Relaxed structures from a DFT study of interstitial Cl in CeO2 (Fm-3m)

They can include metastable forms and reference structures, such as a clean host or a free molecule. Learned potentials proposed many of the starting structures, and made any amorphous part.

A periodic cell (Ce20ClO40, charge -1), relaxed in r2SCAN:
61
Lattice="-2.7188 5.4377 8.1565 8.1565 5.4377 2.7188 -8.1565 5.4377 -2.7188" pbc="T T T"
O -6.811 6.811 -1.393
O -4.088 6.799 -1.362
O -4.085 4.057 -1.337
Ce -0.011 0.013 0.002
Ce -2.718 2.717 -0.004
Ce -5.425 5.424 -0.008
Ce -0.011 5.423 0.003
Ce -2.721 8.155 -0.002
O -1.354 4.057 1.33
O 1.345 4.064 1.327
O -6.692 6.695 1.253
O -4.076 4.075 1.365
O 4.069 4.075 1.359
O -4.052 6.816 1.363
O -1.35 6.798 1.354
O 1.374 6.811 1.389
O 4.07 6.814 1.382
O -4.051 9.496 1.363
O -1.35 9.513 1.353
O 1.374 9.502 1.389
Ce 0.004 2.717 2.666
Ce 2.73 5.448 2.711
Ce -2.723 5.452 2.704
Cl -8.16 8.155 2.717
Ce -5.388 8.155 2.722
Ce 0.003 8.156 2.723
Ce -2.723 10.862 2.704
O -1.463 4.179 3.969
O 1.464 4.178 3.973
O 6.804 6.816 4.048
O -1.463 12.133 3.968
O -4.045 6.809 4.061
O -1.334 6.819 4.085
O 1.351 6.817 4.1
O 4.079 6.799 4.085
O -4.048 9.502 4.061
O -1.336 9.494 4.085
O 1.35 9.493 4.098
O -4.109 12.249 4.089
O -9.623 9.614 4.184
O -6.694 9.619 4.178
Ce 0 5.485 5.435
Ce -2.713 8.155 5.43
Ce 2.712 8.158 5.438
Ce 0 10.825 5.434
Ce -5.433 10.887 5.447
Ce -2.77 13.592 5.43
O -4.08 6.798 6.785
O -1.349 6.816 6.77
O 1.336 6.82 6.784
O -4.08 9.514 6.785
O -1.351 9.491 6.77
O 1.336 9.496 6.785
O 4.049 9.5 6.81
O -4.103 12.255 6.787
O -1.461 12.127 6.9
O 1.469 12.136 6.897
Ce -0.004 8.157 8.146
Ce 2.725 10.863 8.165
Ce -0.006 13.594 8.205
O 4.052 9.495 9.506

A periodic cell (Ce20ClO40, charge +1), relaxed in r2SCAN:
61
Lattice="-2.7188 5.4377 8.1565 8.1565 5.4377 2.7188 -8.1565 5.4377 -2.7188" pbc="T T T"
O -4.16 4.094 -1.373
O -6.648 6.715 -1.241
Ce -2.869 2.814 -0.094
Ce -5.444 5.453 0.027
Ce -0.05 5.513 0.045
Ce -2.713 8.178 0.01
Cl -0.114 2.607 0.119
O -1.131 1.601 1.129
O -4.131 4.071 1.335
O 1.32 6.81 1.346
O 1.331 9.469 1.329
O -1.453 4.269 1.446
O -6.824 6.836 1.431
O -4.086 6.81 1.354
O 4.03 6.831 1.363
O -1.364 6.914 1.365
O -4.067 9.524 1.377
O -1.351 9.655 1.381
O 1.467 4.162 1.515
Ce -2.731 5.462 2.723
Ce 2.752 5.464 2.734
Ce -5.431 8.147 2.741
Ce 0.004 8.175 2.734
Ce -2.766 10.819 2.772
Ce 0.089 2.816 2.869
O -4.083 6.784 4.035
O -1.35 12.225 3.972
O -1.324 4.066 4.119
O 1.396 4.107 4.145
O -1.359 6.807 4.065
O 1.406 6.83 4.079
O 4.196 6.815 4.082
O -9.499 9.405 4.062
O -6.789 9.498 4.096
O -4.061 9.481 4.054
O 1.326 9.542 4.09
O -4.07 12.202 4.074
O -1.386 9.504 4.153
Ce 0.034 5.439 5.449
Ce -2.76 8.089 5.392
Ce 2.721 8.158 5.44
Ce -5.453 10.885 5.431
Ce -0.001 10.862 5.437
Ce -2.724 13.552 5.408
O -4.179 6.69 6.64
O -1.264 6.634 6.736
O -4.228 9.591 6.704
O 1.394 6.814 6.811
O 1.294 9.491 6.797
O 4.064 9.482 6.786
O -1.37 12.135 6.758
O 1.348 12.202 6.807
O -6.738 12.255 6.806
O -4.053 12.251 6.817
O -1.506 9.354 6.957
Ce 2.705 10.845 8.139
Ce -0.012 13.554 8.135
Ce -2.633 16.153 8.074
Ce 0.072 8.114 8.222
O 1.407 9.514 9.521
O 4.132 9.463 9.512

A periodic cell (Ce20ClO40, charge +3), relaxed in r2SCAN:
61
Lattice="-2.7188 5.4377 8.1565 8.1565 5.4377 2.7188 -8.1565 5.4377 -2.7188" pbc="T T T"
O -6.935 6.965 -1.399
O -4.119 4.116 -1.344
O -4.205 6.825 -1.336
Ce -2.834 2.825 -0.06
Ce -0.007 5.448 0.019
Ce -2.802 8.084 0.013
Ce -5.452 5.421 0.054
Cl 0.018 1.847 0.285
O -1.197 1.501 1.316
O -4.116 4.105 1.327
O -6.804 6.871 1.317
O -1.408 9.478 1.339
O -1.387 4.126 1.419
O 1.396 4.144 1.429
O -4.105 6.777 1.377
O -1.37 6.812 1.377
O 1.359 6.816 1.352
O -4.102 9.505 1.36
O 1.36 9.492 1.358
Ce -2.713 5.466 2.733
Ce 2.745 5.48 2.711
Ce -5.43 8.174 2.743
Ce -2.77 10.815 2.732
Ce 0.007 8.125 2.758
Ce 0.005 2.956 2.954
O -9.484 9.398 4.026
O -1.379 12.273 3.995
O -1.355 4.155 4.149
O -4.059 6.817 4.098
O -1.326 6.835 4.122
O 1.408 6.84 4.088
O 4.196 6.812 4.063
O -6.788 9.549 4.119
O -4.066 9.519 4.074
O -1.382 9.542 4.061
O 1.347 9.556 4.072
O -4.084 12.191 4.05
O 1.367 4.175 4.171
Ce -2.708 8.194 5.408
Ce 2.749 8.178 5.422
Ce -0.015 10.901 5.41
Ce -2.75 13.49 5.356
Ce 0.04 5.521 5.508
Ce -5.457 10.882 5.451
O -4.106 6.798 6.825
O 1.404 6.871 6.812
O -4.101 9.51 6.797
O -1.327 9.533 6.792
O 4.102 9.503 6.758
O 1.407 9.58 6.773
O -4.137 12.191 6.801
O -1.382 12.2 6.759
O 1.368 12.252 6.769
O -1.298 6.83 6.859
Ce -2.74 15.759 8.032
Ce 0.142 8.305 8.106
Ce 2.75 10.908 8.126
Ce 0.036 13.538 8.134
O 4.043 9.381 9.433
O 1.399 9.568 9.5
O 1.359 12.274 9.486

A periodic cell (Ce20ClO40, charge +5), relaxed in r2SCAN:
61
Lattice="-2.7188 5.4377 8.1565 8.1565 5.4377 2.7188 -8.1565 5.4377 -2.7188" pbc="T T T"
O -4.322 4.318 -1.43
O -6.602 6.6 -1.424
O -4.319 6.599 -1.422
Ce -0.103 5.458 0.034
Ce -2.698 2.69 0.059
Ce -2.696 8.23 0.06
Ce -5.455 5.461 0.677
O 1.308 4.052 1.344
O 1.305 6.867 1.345
O -1.265 9.512 1.318
O -4.036 9.559 1.342
O 1.564 9.759 1.291
O -4.062 4.055 1.445
O -1.391 4.1 1.404
O -1.39 6.819 1.403
O -6.858 6.868 1.422
O -4.06 6.865 1.446
Ce 2.71 5.461 2.721
Ce -2.659 10.897 2.677
Ce -0.051 2.813 2.777
Ce -2.676 5.459 2.82
Ce -0.049 8.105 2.782
Ce -5.438 8.27 2.771
O 6.887 6.844 4.036
O -1.377 9.516 4.05
O -1.376 12.276 4.049
O -1.346 4.104 4.109
O 1.364 4.12 4.086
O -4.105 6.827 4.104
O -1.347 6.813 4.109
O 1.363 6.797 4.088
O 4.12 6.803 4.062
O -9.562 9.503 4.083
O -6.766 9.517 4.103
O 1.3 9.489 4.14
O -4.037 9.557 4.059
O -4.039 12.237 4.057
Ce -5.267 10.898 5.34
Ce -2.754 8.162 5.436
Ce -0.152 10.892 5.434
Ce -2.757 13.634 5.434
Ce 0.007 5.461 5.477
Ce 2.713 8.086 5.493
Cl -8.168 10.896 6.241
O -4.148 6.814 6.785
O -1.409 6.849 6.801
O 1.385 6.837 6.828
O -4.216 9.519 6.81
O 4.05 9.53 6.82
O -1.465 9.571 6.78
O 1.295 9.567 6.766
O -1.464 12.219 6.779
O 1.294 12.229 6.766
O -4.214 12.278 6.81
Ce -0.046 8.371 8.032
Ce -0.047 13.419 8.035
Ce 2.673 10.897 8.117
O 1.321 9.471 9.494
O 4.009 9.547 9.502
O 1.321 12.318 9.493
Ce 5.273 10.9 10.724

A periodic cell (Ce20ClO40, atomic moments summing to 0.9 μB), relaxed in r2SCAN:
61
Lattice="-2.7188 5.4377 8.1565 8.1565 5.4377 2.7188 -8.1565 5.4377 -2.7188" pbc="T T T"
O -6.805 6.813 -1.401
Ce -0.013 0.02 0.012
Ce -2.719 2.719 -0.004
Ce -5.423 5.418 -0.018
Ce -0.02 5.431 -0.004
Ce -2.719 8.155 -0.002
O -6.673 6.69 1.246
O -4.077 4.065 1.35
O -1.347 4.062 1.322
O 1.354 4.072 1.309
O -1.348 6.805 1.348
O 4.068 4.068 1.365
O -4.042 6.803 1.351
O 1.365 6.801 1.405
O 4.066 6.811 1.392
O -4.032 9.497 1.376
O -1.356 9.53 1.363
O 1.368 9.498 1.395
Ce 0.04 2.748 2.635
Ce 2.739 5.442 2.718
Ce -2.724 5.45 2.695
Ce -5.355 8.126 2.692
Cl -8.157 8.156 2.716
Ce -0.006 8.17 2.719
Ce -2.723 10.865 2.709
O -1.457 4.208 3.968
O 1.475 4.173 3.956
O -1.385 12.22 4.05
O -4.049 6.809 4.061
O 1.345 6.823 4.098
O 4.092 6.788 4.094
O 6.802 6.82 4.092
O -1.352 6.852 4.073
O -6.771 9.528 4.1
O -4.086 9.513 4.058
O -1.355 9.544 4.085
O 1.352 9.486 4.112
O -4.07 12.236 4.092
O -9.641 9.621 4.185
Ce -0.027 5.518 5.406
Ce 2.728 8.142 5.435
Ce -2.729 8.17 5.435
Ce -5.432 10.883 5.443
Ce 0.026 10.792 5.464
Ce -2.8 13.622 5.458
O -4.08 6.808 6.801
O -1.352 6.825 6.757
O 1.355 6.766 6.784
O -6.803 9.493 6.777
O -4.091 9.524 6.776
O -1.345 9.488 6.772
O 1.352 9.459 6.797
O 4.05 9.503 6.81
O -6.8 12.22 6.786
O -4.124 12.253 6.774
O -1.475 12.138 6.915
O 1.457 12.103 6.901
Ce 0.005 8.141 8.151
Ce 2.723 10.862 8.173
Ce -0.039 13.565 8.235
O 4.042 9.508 9.519

A periodic cell (Ce20ClO40, charge +2, atomic moments summing to 0.9 μB), relaxed in r2SCAN:
61
Lattice="-2.7188 5.4377 8.1565 8.1565 5.4377 2.7188 -8.1565 5.4377 -2.7188" pbc="T T T"
O -4.151 4.107 -1.367
O -4.06 6.813 -1.354
O -6.724 6.769 -1.297
Ce -2.918 2.803 -0.089
Ce -5.457 5.461 0.027
Ce -2.727 8.161 0.015
Ce -0.031 5.511 0.054
Cl -0.114 2.539 0.188
O -1.147 1.597 1.134
O -4.161 4.087 1.313
O -4.1 6.799 1.347
O 1.324 6.83 1.343
O 1.341 9.505 1.324
O -6.823 6.845 1.401
O 4.021 6.832 1.355
O -1.361 6.913 1.359
O -4.07 9.518 1.385
O -1.356 9.652 1.365
O -1.469 4.247 1.459
O 1.455 4.181 1.519
Ce -2.728 5.462 2.72
Ce 2.747 5.464 2.736
Ce 0.009 8.182 2.73
Ce -5.425 8.151 2.75
Ce -2.76 10.816 2.766
Ce 0.062 2.854 2.92
O -4.065 6.787 4.037
O -1.356 12.234 3.965
O -1.334 4.084 4.134
O -1.343 6.812 4.058
O 1.414 6.842 4.082
O 4.206 6.818 4.08
O -9.502 9.391 4.054
O -6.777 9.509 4.11
O -4.051 9.485 4.082
O -1.38 9.506 4.144
O 1.328 9.56 4.077
O -4.075 12.188 4.074
O 1.392 4.119 4.162
Ce -2.727 8.082 5.392
Ce 2.725 8.159 5.437
Ce -5.444 10.874 5.44
Ce -0.008 10.865 5.436
Ce -2.734 13.533 5.399
Ce 0.042 5.457 5.462
O -1.265 6.635 6.729
O -4.175 6.665 6.66
O 1.414 6.821 6.826
O -4.178 9.519 6.773
O 1.318 9.504 6.787
O 4.071 9.474 6.772
O -1.373 12.132 6.756
O -4.07 12.21 6.814
O 1.352 12.211 6.794
O -1.459 9.363 6.947
Ce -2.656 16.102 8.038
Ce 2.72 10.856 8.133
Ce -0.007 13.557 8.122
Ce 0.115 8.159 8.188
O 4.122 9.43 9.499
O 1.413 9.523 9.515

A periodic cell (Ce20ClO40, charge +4, atomic moments summing to 0.9 μB), relaxed in r2SCAN:
61
Lattice="-2.7188 5.4377 8.1565 8.1565 5.4377 2.7188 -8.1565 5.4377 -2.7188" pbc="T T T"
O -6.7 6.703 -1.434
Ce -2.711 2.7 0.045
Ce -0.091 5.459 0.03
Ce -2.711 8.219 0.044
Ce -5.461 5.464 0.631
O 1.311 4.071 1.343
O 1.31 6.848 1.343
O -1.307 9.518 1.322
O -4.051 9.551 1.348
O 1.463 9.653 1.282
O -1.389 4.095 1.394
O -1.39 6.823 1.393
O -6.853 6.864 1.436
O -4.067 4.063 1.451
O -4.066 6.859 1.454
Ce 2.706 5.459 2.719
Ce -2.675 10.897 2.684
Ce -0.04 2.795 2.76
Ce -2.679 5.46 2.814
Ce -0.041 8.122 2.761
Ce -5.444 8.265 2.775
O 6.847 6.839 4.04
O -1.348 4.102 4.091
O 1.359 4.115 4.077
O -4.103 6.827 4.109
O -1.349 6.815 4.092
O 1.358 6.805 4.077
O 4.104 6.807 4.067
O -9.557 9.509 4.059
O -6.776 9.524 4.084
O -1.375 9.519 4.052
O -4.047 9.557 4.066
O -4.048 12.24 4.064
O -1.374 12.273 4.051
O 1.303 9.495 4.152
Ce -2.751 8.161 5.434
Ce -5.295 10.899 5.357
Ce -0.135 10.895 5.443
Ce -2.75 13.633 5.433
Ce 0.003 5.458 5.464
Ce 2.711 8.094 5.492
Cl -8.167 10.89 6.33
O -6.951 9.662 6.723
O -6.945 12.132 6.727
O -4.141 6.815 6.794
O -1.402 6.845 6.778
O 1.38 6.831 6.803
O -4.182 9.522 6.806
O 4.054 9.531 6.827
O -1.446 9.566 6.783
O 1.301 9.559 6.781
O -1.445 12.225 6.78
O 1.302 12.232 6.781
O -4.178 12.274 6.806
Ce -0.041 8.338 8.055
Ce 2.676 10.897 8.129
Ce -0.041 13.45 8.05
O 1.326 9.493 9.501
O 4.016 9.542 9.511
O 1.324 12.301 9.5
Ce 5.297 10.898 10.742

A periodic cell (Ce20ClO40, charge +4, atomic moments summing to 0.9 μB), relaxed in r2SCAN:
61
Lattice="-2.7188 5.4377 8.1565 8.1565 5.4377 2.7188 -8.1565 5.4377 -2.7188" pbc="T T T"
O -4.124 4.127 -1.342
O -4.209 6.836 -1.323
Ce -2.848 2.857 -0.036
Ce -0.003 5.45 0.016
Ce -2.803 8.079 0.024
Ce -5.456 5.427 0.061
Cl 0.016 1.873 0.181
O -1.171 1.493 1.257
O 1.192 1.508 1.262
O -4.123 4.119 1.341
O -6.805 6.869 1.299
O -1.409 9.463 1.35
O -1.388 4.118 1.414
O 1.398 4.128 1.419
O -4.099 6.782 1.399
O -1.359 6.802 1.397
O 1.383 6.806 1.35
O -4.103 9.511 1.357
O 1.362 9.476 1.37
Ce -2.709 5.468 2.749
Ce 2.754 5.478 2.709
Ce -5.434 8.172 2.738
Ce -2.778 10.831 2.721
Ce 0.015 8.112 2.774
Ce 0.002 2.94 2.93
O -9.478 9.395 4.033
O -1.382 9.555 4.05
O -1.391 12.277 3.977
O -1.349 4.155 4.145
O -4.063 6.828 4.142
O 1.41 6.822 4.09
O 4.19 6.827 4.064
O -6.788 9.545 4.111
O -4.072 9.536 4.06
O 1.345 9.545 4.081
O -4.105 12.201 4.056
O 1.363 4.167 4.162
O -1.317 6.844 4.166
Ce -2.708 8.249 5.368
Ce 2.739 8.175 5.427
Ce -0.014 10.905 5.403
Ce -2.751 13.49 5.352
Ce 0.051 5.486 5.491
Ce -5.467 10.891 5.453
O 1.347 6.867 6.808
O -4.107 9.512 6.784
O -1.321 9.525 6.78
O 4.098 9.511 6.765
O 1.412 9.581 6.783
O -4.137 12.191 6.81
O -1.381 12.195 6.751
O 1.371 12.242 6.761
O -4.022 6.809 6.904
O -1.383 6.829 6.923
Ce 0.148 8.32 8.129
Ce 2.744 10.886 8.109
Ce 0.054 13.528 8.133
Ce -2.735 15.71 8.061
O 4.045 9.383 9.439
O 1.406 9.575 9.498
O 1.415 12.279 9.476

A periodic cell (Ce20ClO40, charge +3), relaxed in r2SCAN:
61
Lattice="-2.7188 5.4377 8.1565 8.1565 5.4377 2.7188 -8.1565 5.4377 -2.7188" pbc="T T T"
O -4.055 4.029 -1.347
O -6.809 6.802 -1.346
Ce -2.672 2.694 -0.02
Ce -5.43 5.444 -0.031
Ce -2.723 8.144 -0.043
O -3.962 4.148 1.335
O -1.301 4.078 1.34
O -4.06 6.818 1.298
O -1.329 6.839 1.288
O -1.376 9.542 1.309
O 1.358 9.53 1.315
O 1.383 4.08 1.391
O 4.055 4.069 1.392
O 4.11 6.741 1.375
O -6.794 6.785 1.356
O -4.077 9.529 1.362
O 1.394 6.788 1.485
Ce -0.051 8.266 2.558
Ce -0.016 2.633 2.688
Ce 2.791 5.385 2.719
Ce -2.636 5.503 2.675
Ce -5.399 8.098 2.707
Ce -2.729 10.864 2.723
O -1.395 3.919 4.048
O -4.041 6.81 4.044
O -1.323 6.764 3.978
O -1.34 9.477 4.041
O 1.452 9.555 4.036
O 1.354 4.035 4.078
O 4.062 6.843 4.077
O 6.787 6.781 4.065
O -9.588 9.342 4.105
O -6.819 9.45 4.114
O -4.073 9.507 4.093
O -1.385 12.149 4.099
O -4.136 12.243 4.085
O 1.352 6.946 4.214
Cl 0.376 7.313 5.421
Ce -2.726 8.141 5.415
Ce 2.999 8.38 5.423
Ce 0.041 10.85 5.437
Ce -0.138 4.896 5.451
Ce -5.396 10.766 5.485
Ce -2.778 13.453 5.469
O 1.342 6.905 6.623
O -6.8 12.212 6.664
O -1.325 6.735 6.834
O -4.039 6.77 6.771
O -4.064 9.471 6.775
O -1.337 9.46 6.81
O 1.44 9.528 6.819
O 4.173 9.563 6.79
O -4.091 12.145 6.784
O 1.381 12.213 6.803
O -1.34 12.147 6.853
Ce -2.726 5.436 8.127
Ce 2.745 10.869 8.141
Ce -2.694 10.843 8.161
Ce 0.024 13.488 8.23
Ce -0.06 8.224 8.277
O 4.049 9.458 9.488

A periodic cell (Ce20ClO40, charge +3), relaxed in r2SCAN:
61
Lattice="-2.7188 5.4377 8.1565 8.1565 5.4377 2.7188 -8.1565 5.4377 -2.7188" pbc="T T T"
O -6.783 6.804 -1.446
Ce -2.789 8.195 -0.212
Ce -2.708 2.688 -0.016
Ce -5.351 5.512 -0.048
O -1.353 4.096 1.341
O 1.373 4.071 1.318
O -4.062 6.749 1.284
O -6.781 6.801 1.293
O 1.442 6.785 1.328
O -1.408 9.402 1.325
O -4.08 9.489 1.285
O 1.476 9.565 1.309
O -4.064 3.995 1.354
O -1.459 6.848 1.442
Cl -1.799 7.961 2.603
Ce 0.023 2.71 2.686
Ce -2.841 5.201 2.719
Ce 2.775 5.37 2.699
Ce -5.403 8.121 2.657
Ce 0.585 8.229 2.733
Ce -2.734 10.936 2.727
O -1.462 6.798 3.92
O 1.362 4.064 4.05
O -6.764 9.479 4.034
O -1.376 4.073 4.079
O -4.107 6.729 4.054
O 6.824 6.742 4.061
O 1.434 6.765 4.094
O 4.112 6.761 4.096
O -9.474 9.485 4.07
O -4.072 9.485 4.057
O -1.347 9.516 4.081
O 1.5 9.565 4.097
O -4.056 12.199 4.118
O -1.346 12.239 4.06
Ce 0.052 5.35 5.438
Ce -5.406 10.832 5.425
Ce 0.02 10.882 5.404
Ce 2.753 8.09 5.513
Ce -2.785 8.174 5.49
Ce -2.676 13.556 5.471
O -1.36 6.759 6.678
O -6.783 12.25 6.713
O 1.371 12.215 6.741
O 1.366 6.732 6.769
O -4.054 6.798 6.79
O 4.065 9.432 6.814
O -6.733 9.513 6.771
O -4.044 9.503 6.795
O -1.372 9.502 6.777
O 1.348 9.485 6.753
O -1.325 12.198 6.783
O -4.051 12.216 6.866
Ce -2.679 5.456 8.091
Ce -0.011 8.137 8.07
Ce -2.639 10.813 8.106
Ce 2.72 10.88 8.116
Ce 0.097 13.57 8.091
O 1.351 9.513 9.433
O 4.097 9.527 9.492
O 1.405 12.219 9.496

A periodic cell (Ce20ClO40, charge +1), relaxed in r2SCAN:
61
Lattice="-2.7188 5.4377 8.1565 8.1565 5.4377 2.7188 -8.1565 5.4377 -2.7188" pbc="T T T"
O -6.79 6.711 -1.411
O -4.061 4.166 -1.344
Ce -2.708 2.703 0.029
Ce -5.415 5.43 -0.004
Ce -2.675 8.082 0.03
Ce -0.024 10.791 0.008
Ce -0.075 5.306 0.062
O -4.069 9.495 1.241
O -6.787 6.743 1.31
O -1.398 6.717 1.339
O -1.357 9.437 1.344
O 1.393 9.502 1.333
O -1.405 4.019 1.386
O -4.082 4.055 1.372
O -4.06 6.774 1.352
O 1.205 3.926 1.471
O 1.259 6.836 1.524
O 4.171 6.956 1.471
Ce -0.006 2.649 2.745
Ce -2.707 5.393 2.727
Ce -0.006 8.117 2.732
Ce -5.417 8.152 2.688
Ce -2.709 10.825 2.718
Ce 2.635 5.477 2.846
O -4.069 9.512 4.04
O -1.33 9.491 4.042
O 1.379 9.484 4.008
O -1.35 4.01 4.095
O 1.367 4.063 4.13
O -1.332 6.735 4.077
O 4.064 6.746 4.133
O 6.797 6.719 4.11
O -4.01 6.785 4.052
O -9.549 9.342 4.095
O -6.796 9.506 4.136
O -4.061 12.22 4.104
O 1.356 6.76 4.164
O -1.354 12.17 4.17
Ce 0.091 10.774 5.342
Ce -2.706 8.108 5.408
Ce 2.744 8.128 5.444
Ce -5.407 10.866 5.441
Ce -2.733 13.56 5.425
Ce -0.005 5.353 5.456
O 1.488 9.396 6.641
O -1.429 9.282 6.701
O 1.539 12.297 6.692
O -1.372 6.622 6.785
O -4.039 6.747 6.78
O 1.341 6.718 6.83
O -4.096 9.484 6.808
O 4.147 9.51 6.83
O -3.972 12.188 6.826
O -6.765 12.338 6.789
O -1.147 11.978 6.998
Ce -0.072 7.974 8.077
Ce 2.848 10.927 8.08
Cl 0.051 10.802 8.198
Ce 0.075 13.656 8.228
O 1.127 9.724 9.279
O 3.975 9.471 9.501

A periodic cell (Ce39ClO78, charge -1), relaxed in r2SCAN:
118
Lattice="-8.1565 5.4377 8.1565 -8.1565 -8.1565 5.4377 8.1565 5.4377 8.1565" pbc="T T T"
O -1.355 -1.37 1.354
Ce -2.706 -0.014 2.708
O -3.965 1.25 3.965
O -4.076 -4.078 4.079
O -4.09 -1.393 4.091
O -1.354 -1.365 4.08
O -1.32 1.369 4.096
O 1.37 1.357 4.081
Ce -5.438 -5.435 5.437
Ce -2.721 -2.726 5.437
Ce -5.438 -0.06 5.439
Ce 0.009 0.002 5.44
Cl -5.437 2.719 5.439
Ce -2.657 2.719 5.439
Ce 2.719 2.719 5.438
O -6.794 -6.799 6.802
O -6.797 -4.093 6.798
O -4.079 -4.093 6.799
O -6.783 -1.4 6.784
O -4.092 -1.4 6.784
O -1.365 -1.353 6.787
O -1.319 1.376 6.788
O 1.37 1.362 6.8
O -1.32 4.069 6.782
O 1.37 4.08 6.795
O 4.067 4.081 6.795
O -6.909 1.245 6.909
O -3.965 1.246 6.908
O -6.91 4.189 6.912
O -3.965 4.19 6.91
Ce -8.148 -5.439 8.159
Ce -5.438 -2.727 8.156
Ce -8.17 -0.012 8.172
Ce -2.706 -0.011 8.172
Ce -5.438 2.72 8.217
Ce 0.009 2.721 8.155
O -9.476 -4.094 9.526
O -6.787 -4.081 9.515
O -4.089 -4.081 9.514
O -9.522 -1.365 9.528
O -6.794 -1.364 9.514
O -4.082 -1.364 9.515
O -1.354 -1.365 9.527
O -9.522 1.361 9.522
O -1.355 1.361 9.523
O 1.36 1.374 9.516
O -1.364 4.068 9.511
O 1.362 4.081 9.512
O 4.075 4.081 9.511
O -6.786 1.372 9.552
O -4.09 1.371 9.55
O -6.783 4.064 9.557
O -4.093 4.064 9.557
Ce -8.148 -2.72 10.874
Ce -2.728 -2.72 10.874
Ce -10.877 0.008 10.877
Ce -5.438 0.001 10.879
Ce 0.001 0.007 10.877
Ce -8.155 2.718 10.883
Ce -2.721 2.718 10.883
Ce 2.719 2.716 10.877
Ce -5.438 5.436 10.884
Ce -0.013 5.424 10.864
O 1.246 6.687 12.122
O -9.511 -1.354 12.234
O -6.797 -1.359 12.221
O -4.079 -1.36 12.22
O -1.365 -1.354 12.234
O -12.247 -1.324 12.224
O -9.517 1.359 12.236
O -6.799 1.359 12.235
O -4.077 1.36 12.236
O -1.359 1.359 12.235
O 1.357 1.359 12.236
O 1.371 4.044 12.246
O -4.079 4.078 12.249
O -1.365 4.073 12.237
O -4.09 6.795 12.238
O -6.797 4.079 12.25
O -1.4 6.807 12.251
Ce -10.862 -2.704 13.607
Ce -5.438 -2.717 13.586
Ce -0.014 -2.704 13.606
Ce -8.155 0.001 13.587
Ce -2.721 0.001 13.587
Ce -5.438 2.718 13.592
Ce 0.001 2.711 13.594
Ce -2.728 5.44 13.596
Ce -0.062 8.157 13.594
O -6.783 -1.345 14.913
O -4.093 -1.345 14.914
O -6.786 1.348 14.92
O -4.089 1.348 14.92
O -9.521 1.358 14.949
O -1.354 1.359 14.949
O -1.354 4.085 14.943
O -1.399 6.814 14.945
O -1.399 9.507 14.938
O -12.238 -1.362 14.958
O -9.511 -1.348 14.961
O -1.364 -1.348 14.96
O -6.793 4.083 14.956
O -4.082 4.083 14.956
O -4.089 6.8 14.955
Ce -10.884 -0.002 16.315
Ce -5.437 -0.001 16.253
Ce -8.17 2.731 16.299
Ce -2.706 2.731 16.299
Ce -5.438 5.446 16.315
Ce -2.728 8.158 16.312
O -6.909 1.474 17.563
O -3.966 1.475 17.563
O -9.556 1.343 17.683
O -6.783 4.12 17.687
O -4.092 4.119 17.686
O -4.079 6.812 17.673
Ce -5.438 2.779 19.031
O -6.785 4.113 20.38

A periodic cell (Ce39ClO78, charge +1), relaxed in r2SCAN:
118
Lattice="-8.1565 5.4377 8.1565 -8.1565 -8.1565 5.4377 8.1565 5.4377 8.1565" pbc="T T T"
O -1.365 -1.245 1.362
Ce -2.779 -0.059 2.778
O -1.359 1.363 3.965
O -4.152 -4.101 4.106
O -4.098 -1.382 4.085
O -1.396 -1.367 4.08
O -4.086 1.323 4.086
O 1.353 1.404 4.175
Ce -0.015 -0.004 5.445
Ce -2.717 2.712 5.441
Ce -5.368 -5.497 5.501
Ce -2.73 -2.741 5.457
Ce -5.456 -0.025 5.459
Ce 2.741 2.716 5.503
O -1.36 1.357 6.74
O -4.044 -4.112 6.809
O -4.09 -1.376 6.798
O -1.372 -1.369 6.771
O -6.832 -1.345 6.806
O -6.797 1.323 6.802
O -4.077 1.339 6.788
O -6.764 3.98 6.77
O -4.052 4.055 6.787
O -1.35 4.071 6.834
O 4.094 4.088 6.842
O -6.63 -6.904 6.929
O 1.355 1.351 6.864
O 1.374 4.079 6.861
O -6.709 -4.003 6.972
Ce -2.725 -0.013 8.136
Ce -8.062 5.258 8.065
Ce -5.42 -2.704 8.191
Ce -8.173 0.011 8.172
Ce -5.413 2.672 8.153
Ce 0 2.714 8.171
Ce -2.698 5.423 8.167
Ce 2.718 5.428 8.184
Ce -8.058 -5.344 8.344
O -1.369 -1.375 9.447
O -4.069 -4.095 9.54
O -6.82 -1.354 9.534
O -4.088 -1.355 9.523
O -9.535 -1.332 9.547
O -6.818 1.345 9.523
O -4.087 1.343 9.497
O -1.357 1.327 9.46
O -9.534 1.411 9.532
O -6.806 4.011 9.475
O -4.081 4.069 9.509
O -1.35 4.063 9.537
O -9.471 -4.074 9.591
O -6.77 -4.055 9.632
O 1.34 1.333 9.598
O 1.362 4.055 9.553
O 4.058 4.057 9.565
Ce -0.056 -0.063 10.81
Ce -8.162 -2.693 10.934
Ce -2.733 -2.742 10.855
Ce -10.891 0 10.896
Ce -5.492 0.001 10.857
Ce -8.176 2.72 10.886
Ce -2.742 2.733 10.852
Ce 2.691 2.685 10.902
Ce -5.413 5.424 10.906
Ce 0 5.414 10.886
O -1.474 -1.471 12.073
O -1.525 1.432 12.137
O -4.153 -1.32 12.247
O -9.563 1.356 12.245
O -6.861 1.373 12.236
O -4.186 1.385 12.208
O -6.833 4.095 12.225
O 1.36 6.748 12.238
O -1.356 6.783 12.242
O -12.202 -1.367 12.272
O -9.519 -1.356 12.256
O -6.821 -1.359 12.259
O 1.343 3.999 12.263
O -4.091 4.081 12.252
O -1.361 4.099 12.271
O -4.077 6.798 12.273
O 1.215 1.209 12.383
Ce -2.901 0.093 13.499
Ce -8.162 -0.003 13.609
Ce -5.492 2.74 13.6
Ce -2.733 5.447 13.614
Ce 0 8.106 13.576
Cl -0.145 -0.148 13.745
Ce -0.056 2.78 13.652
O -1.135 -1.134 14.733
O -4.151 1.355 14.908
O -6.82 4.08 14.938
O -12.156 -1.374 14.976
O -9.464 -1.375 14.971
O -6.739 -1.374 14.968
O -3.963 -1.363 14.956
O -9.515 1.349 14.959
O -6.82 1.351 14.957
O -4.111 4.086 14.97
O -1.378 4.136 14.973
O -4.08 6.807 14.995
O -1.374 6.799 14.969
O -1.312 9.452 14.965
O -1.476 1.523 15.069
Ce -10.856 -0.016 16.334
Ce -5.437 -0.013 16.316
Ce -8.161 2.697 16.304
Ce -2.739 2.749 16.333
Ce -5.451 5.429 16.332
Ce -2.724 8.158 16.335
O -6.825 4.065 17.641
O -9.502 1.337 17.675
O -6.781 1.321 17.656
O -4.055 1.328 17.653
O -4.097 4.081 17.696
O -4.098 6.796 17.701
Ce -5.416 2.683 19.016
O -6.709 3.908 20.309
